Computed properties of MoHfCN (P4/mmm)

This crystal was built from TiHfCN (P4/mmm; itself made from HfC by substitution) by replacing Ti by Mo.

Method
VASP relaxed the cell in PBEsol, with PBE PAW potentials (C, N, Mo_sv, Hf_pv), a 520 eV cutoff, Gaussian smearing of 0.1 eV. A copy was also relaxed with the machine-learned potential SevenNet-l3i5.

Computing times, on virtual CPUs of a shared server
Method | k-points | One run
PBEsol (VASP) | 12×12×8 | 56 s on 1 CPU
MS2 (VASP) | 12×12×8 | 1.9 min on 2 CPUs
SevenNet-l3i5 | n/a | under 1 s on 1 CPU
One run is the wall time to compute the 4-atom cell from scratch, at fixed geometry with those k-points, plus any analysis of its bands, orbitals and charges, which differs between methods.

A machine-learned potential finds that this structure, once disturbed, distorts and gains at least 40 meV per atom. The density of states is a broadened average over interpolated bands, and can be 20% or more from the value at the Fermi level itself. PBEsol: This metal's shear constants change too much with the k-mesh or smearing to give. The formation energy's elemental references include diamond-cubic C. The Fermi velocity is from interpolated bands, which at times puts it 10 to 20% too low.

Structure
data_MoHfCN
_symmetry_space_group_name_H-M 'P4/mmm'
_symmetry_Int_Tables_number 123
_cell_length_a 3.167
_cell_length_b 3.167
_cell_length_c 4.352
_cell_angle_alpha 90
_cell_angle_beta 90
_cell_angle_gamma 90
loop_
_atom_site_label
_atom_site_fract_x
_atom_site_fract_y
_atom_site_fract_z
C1 0.5 0.5 0
N1 0 0 0.5
Mo1 0.5 0.5 0.5
Hf1 0 0 0

Properties
Property | PBEsol | SevenNet-l3i5
Formation energy (eV/atom) | −0.751 | −0.642
Volume per atom (Å³) | 10.91 | 11.38
Bulk modulus (GPa) | 304 | 280
Density of states at E_F (states/eV per atom) | 0.59 | n/a
Highest phonon at Γ (cm⁻¹) | 587 | 493
Mean Fermi velocity (10⁵ m/s) | 5.4 | n/a

It has no band gap in PBEsol, and the states at the Fermi level are mainly Mo d.

Stability
At 0 K, PBEsol finds no imaginary vibration at the zone centre, though SevenNet-l3i5 finds it unstable, with imaginary vibration at the zone centre (down to 166i cm⁻¹).